Relaxed structures: ZnGeN2

The amount of Bi in ZnGeN2 was varied, by putting it in place of one Zn atom in cells of 36 and 16 atoms. In each cell the atoms and the lattice relaxed.

ZnGeN2 (P3m1), relaxed in r2SCAN (VASP):
{"group": "P3m1", "cell": {"a": 3.175, "c": 5.303}, "sites": [["Ge", "1a", 0, 0, 0.0206], ["N", "1a", 0, 0, 0.3554], ["N", "1b", "1/3", "2/3", 0.8839], ["Zn", "1b", "1/3", "2/3", 0.49]]}

ZnGeN2 (P3m1), relaxed in PBE+D3(BJ) (SIESTA):
{"group": "P3m1", "cell": {"a": 3.205, "c": 5.322}, "sites": [["Ge", "1a", 0, 0, 0.0209], ["N", "1a", 0, 0, 0.3595], ["N", "1b", "1/3", "2/3", 0.8807], ["Zn", "1b", "1/3", "2/3", 0.4889]]}

Bi substituting for Zn in ZnGeN2 (P3m1), 11.1% Bi, relaxed in r2SCAN (VASP):
{"group": "R3m", "cell": {"a": 9.619, "c": 16.314}, "sites": [["Bi", "3a", 0, 0, 0.1648], ["Ge", "9b", 0.2205, 0.441, 0.664], ["Ge", "9b", 0.2211, 0.4421, 0.0156], ["Ge", "9b", 0.222, 0.4439, 0.339], ["N", "3a", 0, 0, 0.3227], ["N", "3a", 0, 0, 0.6291], ["N", "3a", 0, 0, 0.9579], ["N", "9b", 0.2157, 0.4313, 0.7742], ["N", "9b", 0.2191, 0.4381, 0.1257], ["N", "9b", 0.2221, 0.4442, 0.4495], ["N", "18c", 0.0049, 0.3372, 0.9611], ["Zn", "3a", 0, 0, 0.4979], ["Zn", "3a", 0, 0, 0.8253], ["Zn", "18c", 0.005, 0.3373, 0.4969]]}

Bi substituting for Zn in ZnGeN2 (P3m1), 11.1% Bi, relaxed in PBEsol (VASP):
{"group": "R3m", "cell": {"a": 9.608, "c": 16.245}, "sites": [["Bi", "3a", 0, 0, 0.4982], ["Ge", "9b", 0.2203, 0.4406, 0.9972], ["Ge", "9b", 0.2209, 0.4418, 0.3488], ["Ge", "9b", 0.2219, 0.4438, 0.6725], ["N", "3a", 0, 0, 0.2909], ["N", "3a", 0, 0, 0.6545], ["N", "3a", 0, 0, 0.9621], ["N", "9b", 0.2148, 0.4297, 0.1079], ["N", "9b", 0.2194, 0.4388, 0.4594], ["N", "9b", 0.2221, 0.4441, 0.7836], ["N", "18c", 0.005, 0.3374, 0.2939], ["Zn", "3a", 0, 0, 0.1592], ["Zn", "3a", 0, 0, 0.8319], ["Zn", "18c", 0.0045, 0.337, 0.8303]]}

Bi substituting for Zn in ZnGeN2 (P3m1), 11.1% Bi, relaxed in PBE+D3(BJ) (SIESTA):
{"group": "R3m", "cell": {"a": 9.719, "c": 16.348}, "sites": [["Bi", "3a", 0, 0, 0.4983], ["Ge", "9b", 0.22, 0.4401, 0.997], ["Ge", "9b", 0.2207, 0.4413, 0.3493], ["Ge", "9b", 0.2219, 0.4439, 0.6726], ["N", "3a", 0, 0, 0.2902], ["N", "3a", 0, 0, 0.6538], ["N", "3a", 0, 0, 0.9614], ["N", "9b", 0.2134, 0.4268, 0.1083], ["N", "9b", 0.2195, 0.4389, 0.4606], ["N", "9b", 0.2221, 0.111, 0.1177], ["N", "18c", 0.0053, 0.3379, 0.2932], ["Zn", "3a", 0, 0, 0.159], ["Zn", "3a", 0, 0, 0.8316], ["Zn", "18c", 0.0052, 0.337, 0.83]]}

Bi substituting for Zn in ZnGeN2 (P3m1), 25% Bi, relaxed in r2SCAN (VASP):
16
Lattice="-1.7377 -2.7243 -5.6012 1.4904 2.8671 -5.6012 3.2711 -5.6162 0.1461" pbc="T T T"
N 1.464 -4.551 -9.141
Zn 3.04 -5.472 -8.341
Bi 1.215 -2.565 -8.301
N -0.108 0.003 -6.269
N 1.633 -2.806 -5.785
Ge 1.49 1.003 -5.671
Ge 1.586 -4.674 -5.381
Ge -0.056 -1.831 -5.354
Ge 3.227 -1.832 -5.381
N 1.321 1.101 -3.873
N 1.569 -4.655 -3.54
N -0.065 -1.826 -3.521
Zn 1.574 -2.772 -2.83
Zn 3.154 -5.559 -2.74
N 0.067 0.021 -0.668
N 1.686 -2.837 -0.548

Bi substituting for Zn in ZnGeN2 (P3m1), 25% Bi, relaxed in PBEsol (VASP):
16
Lattice="-1.7351 -2.7204 -5.5595 1.4884 2.8629 -5.5595 3.2687 -5.6094 0.1448" pbc="T T T"
N 1.464 -4.55 -9.058
Zn 3.043 -5.463 -8.269
Bi 1.202 -2.555 -8.235
N -0.11 -0.001 -6.241
N 1.64 -2.808 -5.765
Ge 1.484 1.004 -5.639
Ge 1.589 -4.673 -5.339
Ge -0.054 -1.83 -5.323
Ge 3.229 -1.831 -5.339
N 1.293 1.115 -3.845
N 1.572 -4.648 -3.498
N -0.057 -1.828 -3.488
Zn 1.577 -2.772 -2.789
Zn 3.152 -5.558 -2.709
N 0.069 0.024 -0.681
N 1.684 -2.834 -0.555

Bi substituting for Zn in ZnGeN2 (P3m1), 25% Bi, relaxed in PBE+D3(BJ) (SIESTA):
16
Lattice="-1.777 -2.746 -5.5847 1.4896 2.9119 -5.5847 3.3174 -5.6872 0.167" pbc="T T T"
N 1.455 -4.589 -9.066
Zn 3.053 -5.504 -8.289
Bi 1.153 -2.552 -8.253
N -0.122 -0.002 -6.287
N 1.667 -2.849 -5.803
Ge 1.484 1.029 -5.669
Ge 1.606 -4.735 -5.349
Ge -0.056 -1.854 -5.329
Ge 3.27 -1.853 -5.349
N 1.25 1.164 -3.862
N 1.579 -4.706 -3.482
N -0.056 -1.853 -3.468
Zn 1.605 -2.812 -2.785
Zn 3.17 -5.633 -2.704
N 0.084 0.024 -0.702
N 1.716 -2.877 -0.564
